Relaxed structures: YCuSi

In YCuSi, every Cu atom was replaced by Pd, Ag or Au. Each began in the structure of YCuSi, and the atoms and the lattice relaxed within its symmetry.

YCuSi (P63/mmc), relaxed in PBEsol (our DFT code):
{"group": "P6_3/mmc", "cell": {"a": 4.085, "c": 7.481}, "sites": [["Cu", "2c", "1/3", "2/3", 0.25], ["Si", "2d", "1/3", "2/3", 0.75], ["Y", "2a", 0, 0, 0]]}

YCuSi (P63/mmc), relaxed in LDA (VASP):
{"group": "P6_3/mmc", "cell": {"a": 4.059, "c": 7.395}, "sites": [["Cu", "2c", "1/3", "2/3", 0.25], ["Si", "2d", "1/3", "2/3", 0.75], ["Y", "2a", 0, 0, 0]]}

YCuSi (P63/mmc), relaxed in OFR2 (VASP):
{"group": "P6_3/mmc", "cell": {"a": 4.074, "c": 7.621}, "sites": [["Cu", "2c", "1/3", "2/3", 0.25], ["Si", "2d", "1/3", "2/3", 0.75], ["Y", "2a", 0, 0, 0]]}

YCuSi (P63/mmc), relaxed in HSE06 (our DFT code):
{"group": "P6_3/mmc", "cell": {"a": 4.158, "c": 7.476}, "sites": [["Cu", "2c", "1/3", "2/3", 0.25], ["Si", "2d", "1/3", "2/3", 0.75], ["Y", "2a", 0, 0, 0]]}

YCuSi (P63/mmc), relaxed in rev-vdW-DF2 (CP2K):
{"group": "P6_3/mmc", "cell": {"a": 4.122, "c": 7.558}, "sites": [["Cu", "2c", "1/3", "2/3", 0.25], ["Si", "2d", "1/3", "2/3", 0.75], ["Y", "2a", 0, 0, 0]]}

YPdSi (P63/mmc), unstable to distortion according to a learned potential, relaxed in LDA (VASP):
{"group": "P6_3/mmc", "cell": {"a": 4.244, "c": 7.06}, "sites": [["Pd", "2c", "1/3", "2/3", 0.25], ["Si", "2d", "1/3", "2/3", 0.75], ["Y", "2a", 0, 0, 0]]}

YPdSi (P63/mmc), unstable to distortion according to a learned potential, relaxed in OFR2 (VASP):
{"group": "P6_3/mmc", "cell": {"a": 4.213, "c": 7.515}, "sites": [["Pd", "2c", "1/3", "2/3", 0.25], ["Si", "2d", "1/3", "2/3", 0.75], ["Y", "2a", 0, 0, 0]]}

YPdSi (P63/mmc), unstable to distortion according to a learned potential, relaxed in r2SCAN (our DFT code) (doubtful: it relaxed to a cell whose proportions differ from the given one's by over 8%):
{"group": "P6_3/mmc", "cell": {"a": 4.142, "c": 8.081}, "sites": [["Pd", "2c", "1/3", "2/3", 0.25], ["Si", "2d", "1/3", "2/3", 0.75], ["Y", "2a", 0, 0, 0]]}

YPdSi (P63/mmc), unstable to distortion according to a learned potential, relaxed in HSE06 (our DFT code):
{"group": "P6_3/mmc", "cell": {"a": 4.282, "c": 7.292}, "sites": [["Pd", "2c", "1/3", "2/3", 0.25], ["Si", "2d", "1/3", "2/3", 0.75], ["Y", "2a", 0, 0, 0]]}

YPdSi (P63/mmc), unstable to distortion according to a learned potential, relaxed in rev-vdW-DF2 (CP2K):
{"group": "P6_3/mmc", "cell": {"a": 4.29, "c": 7.282}, "sites": [["Pd", "2c", "1/3", "2/3", 0.25], ["Si", "2d", "1/3", "2/3", 0.75], ["Y", "2a", 0, 0, 0]]}

YAgSi (P63/mmc), unstable to distortion according to a learned potential, relaxed in LDA (VASP):
{"group": "P6_3/mmc", "cell": {"a": 4.295, "c": 7.324}, "sites": [["Ag", "2c", "1/3", "2/3", 0.25], ["Si", "2d", "1/3", "2/3", 0.75], ["Y", "2a", 0, 0, 0]]}

YAgSi (P63/mmc), unstable to distortion according to a learned potential, relaxed in OFR2 (VASP):
{"group": "P6_3/mmc", "cell": {"a": 4.326, "c": 7.496}, "sites": [["Ag", "2c", "1/3", "2/3", 0.25], ["Si", "2d", "1/3", "2/3", 0.75], ["Y", "2a", 0, 0, 0]]}

YAgSi (P63/mmc), unstable to distortion according to a learned potential, relaxed in HSE06 (our DFT code):
{"group": "P6_3/mmc", "cell": {"a": 4.375, "c": 7.495}, "sites": [["Ag", "2c", "1/3", "2/3", 0.25], ["Si", "2d", "1/3", "2/3", 0.75], ["Y", "2a", 0, 0, 0]]}

YAgSi (P63/mmc), unstable to distortion according to a learned potential, relaxed in rev-vdW-DF2 (CP2K):
{"group": "P6_3/mmc", "cell": {"a": 4.377, "c": 7.448}, "sites": [["Ag", "2c", "1/3", "2/3", 0.25], ["Si", "2d", "1/3", "2/3", 0.75], ["Y", "2a", 0, 0, 0]]}

YAuSi (P63/mmc), relaxed in LDA (VASP):
{"group": "P6_3/mmc", "cell": {"a": 4.218, "c": 7.646}, "sites": [["Au", "2c", "1/3", "2/3", 0.25], ["Si", "2d", "1/3", "2/3", 0.75], ["Y", "2a", 0, 0, 0]]}

YAuSi (P63/mmc), relaxed in OFR2 (VASP):
{"group": "P6_3/mmc", "cell": {"a": 4.235, "c": 7.811}, "sites": [["Au", "2c", "1/3", "2/3", 0.25], ["Si", "2d", "1/3", "2/3", 0.75], ["Y", "2a", 0, 0, 0]]}

YAuSi (P63/mmc), relaxed in HSE06 (our DFT code):
{"group": "P6_3/mmc", "cell": {"a": 4.265, "c": 7.854}, "sites": [["Au", "2c", "1/3", "2/3", 0.25], ["Si", "2d", "1/3", "2/3", 0.75], ["Y", "2a", 0, 0, 0]]}

YAuSi (P63/mmc), relaxed in rev-vdW-DF2 (CP2K):
{"group": "P6_3/mmc", "cell": {"a": 4.264, "c": 7.814}, "sites": [["Au", "2c", "1/3", "2/3", 0.25], ["Si", "2d", "1/3", "2/3", 0.75], ["Y", "2a", 0, 0, 0]]}

YAuSi (P63/mmc), held on the lattice of YCuSi, relaxed in PBEsol (our DFT code):
{"group": "P6_3/mmc", "cell": {"a": 4.085, "c": 7.482}, "sites": [["Au", "2c", "1/3", "2/3", 0.25], ["Si", "2d", "1/3", "2/3", 0.75], ["Y", "2a", 0, 0, 0]]}

YAuSi (P63/mmc), held on the lattice of YCuSi, relaxed in LDA (VASP):
{"group": "P6_3/mmc", "cell": {"a": 4.059, "c": 7.396}, "sites": [["Au", "2c", "1/3", "2/3", 0.25], ["Si", "2d", "1/3", "2/3", 0.75], ["Y", "2a", 0, 0, 0]]}

YAuSi (P63/mmc), held on the lattice of YCuSi, relaxed in OFR2 (VASP):
{"group": "P6_3/mmc", "cell": {"a": 4.074, "c": 7.621}, "sites": [["Au", "2c", "1/3", "2/3", 0.25], ["Si", "2d", "1/3", "2/3", 0.75], ["Y", "2a", 0, 0, 0]]}

YAuSi (P63/mmc), held on the lattice of YCuSi, relaxed in r2SCAN (our DFT code):
{"group": "P6_3/mmc", "cell": {"a": 4.094, "c": 7.694}, "sites": [["Au", "2c", "1/3", "2/3", 0.25], ["Si", "2d", "1/3", "2/3", 0.75], ["Y", "2a", 0, 0, 0]]}

YAuSi (P63/mmc), held on the lattice of YCuSi, relaxed in HSE06 (our DFT code):
{"group": "P6_3/mmc", "cell": {"a": 4.158, "c": 7.476}, "sites": [["Au", "2c", "1/3", "2/3", 0.25], ["Si", "2d", "1/3", "2/3", 0.75], ["Y", "2a", 0, 0, 0]]}

YAuSi (P63/mmc), held on the lattice of YCuSi, relaxed in rev-vdW-DF2 (CP2K):
{"group": "P6_3/mmc", "cell": {"a": 4.122, "c": 7.558}, "sites": [["Au", "2c", "1/3", "2/3", 0.25], ["Si", "2d", "1/3", "2/3", 0.75], ["Y", "2a", 0, 0, 0]]}
